Relaxed structures: GaSe

In a sheet of GaSe, a fraction x of the Se atoms was replaced by Te. Every composition used one cell of 12 atoms with 6 of these sites, and the atoms and the in-plane lattice relaxed.

A sheet of Ga3TeSe2, relaxed in PBE (VASP):
12
Lattice="5.8791 3.3943 0 -5.8791 3.3943 0 0 0 17.9152" pbc="T T F"
Te -1.96 1.131 6.364
Se 1.96 1.131 6.567
Se 0 4.526 6.611
Ga -5.821 3.377 7.724
Ga 1.915 3.353 7.724
Ga -1.973 3.453 7.724
Ga 0.014 0.059 10.192
Ga -2.018 3.377 10.192
Ga 2.004 3.353 10.192
Se -1.96 1.131 11.304
Se 1.96 1.131 11.348
Te 0 4.526 11.552

A sheet of Ga2TeSe, relaxed in PBE (VASP):
12
Lattice="5.9544 3.4378 0 -5.9544 3.4378 0 0 0 17.9625" pbc="T T F"
Te 0 4.584 6.378
Se -1.985 1.146 6.621
Se 1.985 1.146 6.621
Ga 0 0.054 7.728
Ga -2.032 3.411 7.728
Ga 2.032 3.411 7.728
Ga -1.936 3.466 10.195
Ga 1.936 3.466 10.195
Ga 0 6.819 10.195
Se 0 4.584 11.302
Te -1.985 1.146 11.541
Te 1.985 1.146 11.541

A sheet of Ga6Te5Se, relaxed in PBE (VASP):
12
Lattice="6.1167 3.5315 0 -6.1167 3.5315 0 0 0 18.057" pbc="T T F"
Te -2.039 1.177 6.5
Te 0 4.709 6.5
Se 2.039 1.177 6.666
Ga 0.075 0.043 7.775
Ga 2.039 3.445 7.775
Ga -2.114 3.575 7.775
Ga 0.024 0.014 10.243
Ga -2.063 3.545 10.243
Ga 2.039 3.504 10.243
Te -2.039 1.177 11.518
Te 0 4.709 11.518
Te 2.039 1.177 11.588
